Relaxed structures: MgScNi

In MgScNi, one Ni atom in 9 (9-fold site) was replaced by Co or Cu. All runs used one cell of 27 atoms, in which the atoms and the lattice relaxed.

MgScNi (P31m), relaxed in r2SCAN:
{"group": "P31m", "cell": {"a": 6.986, "c": 3.729}, "sites": [["Mg", "3c", 0, 0.2505, 0.4999], ["Ni", "1a", 0, 0, 0.9999], ["Ni", "2b", "1/3", "2/3", 0.5003], ["Sc", "3c", 0, 0.59, 0.9999]]}

MgScNi (P31m), relaxed in PBEsol:
{"group": "P31m", "cell": {"a": 6.963, "c": 3.675}, "sites": [["Mg", "3c", 0, 0.2518, 0.4999], ["Ni", "1a", 0, 0, 0], ["Ni", "2b", "1/3", "2/3", 0.5002], ["Sc", "3c", 0, 0.5903, 0.9999]]}

MgScNi (P31m), relaxed in r2SCAN+rVV10:
{"group": "P31m", "cell": {"a": 6.971, "c": 3.713}, "sites": [["Mg", "3c", 0, 0.2505, 0.4999], ["Ni", "1a", 0, 0, 0.9999], ["Ni", "2b", "1/3", "2/3", 0.5002], ["Sc", "3c", 0, 0.5899, 0.9999]]}

MgScNi (P31m), relaxed in HSE06:
{"group": "P31m", "cell": {"a": 6.97, "c": 3.768}, "sites": [["Mg", "3c", 0, 0.7494, 0.5001], ["Ni", "1a", 0, 0, 0], ["Ni", "2b", "1/3", "2/3", 0.4997], ["Sc", "3c", 0, 0.41, 0.0002]]}

MgScNi (P31m), relaxed in HSE12:
{"group": "P31m", "cell": {"a": 6.953, "c": 3.775}, "sites": [["Mg", "3c", 0, 0.7494, 0.5], ["Ni", "1a", 0, 0, 0.9999], ["Ni", "2b", "1/3", "2/3", 0.4997], ["Sc", "3c", 0, 0.4102, 0.0002]]}

Co substituting for Ni (9-fold site) in MgScNi (P31m), 1 in 9, relaxed in r2SCAN:
{"group": "R3", "cell": {"a": 12.119, "c": 11.12}, "sites": [["Co", "3a", 0, 0, 0.4976], ["Mg", "9b", 0.0803, 0.5814, 0.1644], ["Mg", "9b", 0.0831, 0.8341, 0.1702], ["Mg", "9b", 0.0835, 0.5818, 0.4986], ["Ni", "3a", 0, 0, 0.1747], ["Ni", "3a", 0, 0, 0.8286], ["Ni", "9b", 0.0003, 0.3334, 0.8335], ["Ni", "9b", 0.0054, 0.6674, 0.6666], ["Sc", "9b", 0.1919, 0.0594, 0.6616], ["Sc", "9b", 0.1935, 0.059, 0.0008], ["Sc", "9b", 0.1964, 0.061, 0.3373]]}

Co substituting for Ni (9-fold site) in MgScNi (P31m), 1 in 9, relaxed in PBEsol:
{"group": "R3", "cell": {"a": 12.076, "c": 10.959}, "sites": [["Co", "3a", 0, 0, 0.1637], ["Mg", "9b", 0.0812, 0.5808, 0.8308], ["Mg", "9b", 0.0839, 0.5826, 0.5025], ["Mg", "9b", 0.084, 0.5815, 0.1666], ["Ni", "3a", 0, 0, 0.4991], ["Ni", "3a", 0, 0, 0.8378], ["Ni", "9b", 0.0003, 0.3335, 0.5001], ["Ni", "9b", 0.0043, 0.6685, 0.3333], ["Sc", "9b", 0.1912, 0.0594, 0.329], ["Sc", "9b", 0.1952, 0.06, 0.6678], ["Sc", "9b", 0.1953, 0.0609, 0.003]]}

Co substituting for Ni (9-fold site) in MgScNi (P31m), 1 in 9, relaxed in r2SCAN+rVV10:
{"group": "R3", "cell": {"a": 12.091, "c": 11.074}, "sites": [["Co", "3a", 0, 0, 0.1643], ["Mg", "9b", 0.0804, 0.5815, 0.8311], ["Mg", "9b", 0.0832, 0.8342, 0.837], ["Mg", "9b", 0.0835, 0.5818, 0.1651], ["Ni", "3a", 0, 0, 0.4949], ["Ni", "3a", 0, 0, 0.8416], ["Ni", "9b", 0, 0.3337, 0.1668], ["Ni", "9b", 0.0054, 0.6673, 0.3333], ["Sc", "9b", 0.1921, 0.0593, 0.3284], ["Sc", "9b", 0.1934, 0.0588, 0.6675], ["Sc", "9b", 0.1966, 0.061, 0.0039]]}

Co substituting for Ni (9-fold site) in MgScNi (P31m), 1 in 9, relaxed in HSE06:
{"group": "R3", "cell": {"a": 12.112, "c": 11.191}, "sites": [["Co", "3a", 0, 0, 0.1661], ["Mg", "9b", 0.0774, 0.5808, 0.8308], ["Mg", "9b", 0.0814, 0.8357, 0.841], ["Mg", "9b", 0.0836, 0.5812, 0.1608], ["Ni", "3a", 0, 0, 0.4808], ["Ni", "3a", 0, 0, 0.8566], ["Ni", "9b", 0.0004, 0.3349, 0.1671], ["Ni", "9b", 0.0029, 0.6798, 0.6666], ["Sc", "9b", 0.1887, 0.0566, 0.6668], ["Sc", "9b", 0.192, 0.0596, 0.324], ["Sc", "9b", 0.196, 0.4669, 0.675]]}

Co substituting for Ni (9-fold site) in MgScNi (P31m), 1 in 9, relaxed in HSE12:
{"group": "R3", "cell": {"a": 12.091, "c": 11.203}, "sites": [["Co", "3a", 0, 0, 0.1669], ["Mg", "9b", 0.0764, 0.581, 0.831], ["Mg", "9b", 0.0802, 0.8365, 0.8428], ["Mg", "9b", 0.0839, 0.5815, 0.1586], ["Ni", "3a", 0, 0, 0.4725], ["Ni", "3a", 0, 0, 0.8655], ["Ni", "9b", 0.001, 0.336, 0.167], ["Ni", "9b", 0.0049, 0.6839, 0.6667], ["Sc", "9b", 0.1871, 0.0552, 0.6662], ["Sc", "9b", 0.1934, 0.0599, 0.3228], ["Sc", "9b", 0.1943, 0.4646, 0.6768]]}

Cu substituting for Ni (9-fold site) in MgScNi (P31m), 1 in 9, relaxed in r2SCAN:
{"group": "R3", "cell": {"a": 12.114, "c": 11.247}, "sites": [["Cu", "3a", 0, 0, 0.5049], ["Mg", "9b", 0.0817, 0.8341, 0.5033], ["Mg", "9b", 0.0822, 0.8324, 0.8321], ["Mg", "9b", 0.0832, 0.583, 0.8312], ["Ni", "3a", 0, 0, 0.1633], ["Ni", "3a", 0, 0, 0.8321], ["Ni", "9b", 0.0005, 0.3336, 0.1668], ["Ni", "9b", 0.0011, 0.6708, 0.3333], ["Sc", "9b", 0.19, 0.462, 0.3387], ["Sc", "9b", 0.1939, 0.4668, 0.9957], ["Sc", "9b", 0.1965, 0.47, 0.6654]]}

Cu substituting for Ni (9-fold site) in MgScNi (P31m), 1 in 9, relaxed in PBEsol:
{"group": "R3", "cell": {"a": 12.075, "c": 11.081}, "sites": [["Cu", "3a", 0, 0, 0.1725], ["Mg", "9b", 0.082, 0.8349, 0.1704], ["Mg", "9b", 0.0827, 0.8333, 0.4981], ["Mg", "9b", 0.0837, 0.8346, 0.8314], ["Ni", "3a", 0, 0, 0.4974], ["Ni", "3a", 0, 0, 0.8304], ["Ni", "9b", 0.0004, 0.6708, 0], ["Ni", "9b", 0.0005, 0.3335, 0.8335], ["Sc", "9b", 0.1897, 0.461, 0.0051], ["Sc", "9b", 0.1936, 0.4663, 0.6629], ["Sc", "9b", 0.1962, 0.0597, 0.6652]]}

Cu substituting for Ni (9-fold site) in MgScNi (P31m), 1 in 9, relaxed in r2SCAN+rVV10:
{"group": "R3", "cell": {"a": 12.087, "c": 11.201}, "sites": [["Cu", "3a", 0, 0, 0.5048], ["Mg", "9b", 0.0817, 0.8341, 0.5032], ["Mg", "9b", 0.0823, 0.8325, 0.8322], ["Mg", "9b", 0.0832, 0.5831, 0.8313], ["Ni", "3a", 0, 0, 0.1635], ["Ni", "3a", 0, 0, 0.832], ["Ni", "9b", 0.0005, 0.3336, 0.1667], ["Ni", "9b", 0.0011, 0.6706, 0.3333], ["Sc", "9b", 0.1902, 0.4624, 0.3385], ["Sc", "9b", 0.1939, 0.467, 0.9959], ["Sc", "9b", 0.1964, 0.47, 0.6655]]}

Cu substituting for Ni (9-fold site) in MgScNi (P31m), 1 in 9, relaxed in HSE06:
{"group": "R3", "cell": {"a": 12.087, "c": 11.387}, "sites": [["Cu", "3a", 0, 0, 0.1717], ["Mg", "9b", 0.0816, 0.8339, 0.1705], ["Mg", "9b", 0.0822, 0.8325, 0.4982], ["Mg", "9b", 0.083, 0.5828, 0.498], ["Ni", "3a", 0, 0, 0.4973], ["Ni", "3a", 0, 0, 0.8311], ["Ni", "9b", 0.0006, 0.671, 0], ["Ni", "9b", 0.0008, 0.334, 0.8335], ["Sc", "9b", 0.1882, 0.4603, 0.0063], ["Sc", "9b", 0.1929, 0.4653, 0.6615], ["Sc", "9b", 0.196, 0.0595, 0.6652]]}

Cu substituting for Ni (9-fold site) in MgScNi (P31m), 1 in 9, relaxed in HSE12:
{"group": "R3", "cell": {"a": 12.047, "c": 11.437}, "sites": [["Cu", "3a", 0, 0, 0.5046], ["Mg", "9b", 0.0816, 0.8339, 0.5037], ["Mg", "9b", 0.0822, 0.8324, 0.8315], ["Mg", "9b", 0.0827, 0.5826, 0.8314], ["Ni", "3a", 0, 0, 0.1651], ["Ni", "3a", 0, 0, 0.8301], ["Ni", "9b", 0, 0.3325, 0.5002], ["Ni", "9b", 0.0006, 0.6709, "1/3"], ["Sc", "9b", 0.188, 0.4604, 0.3399], ["Sc", "9b", 0.1928, 0.465, 0.9947], ["Sc", "9b", 0.1957, 0.0595, 0.9986]]}
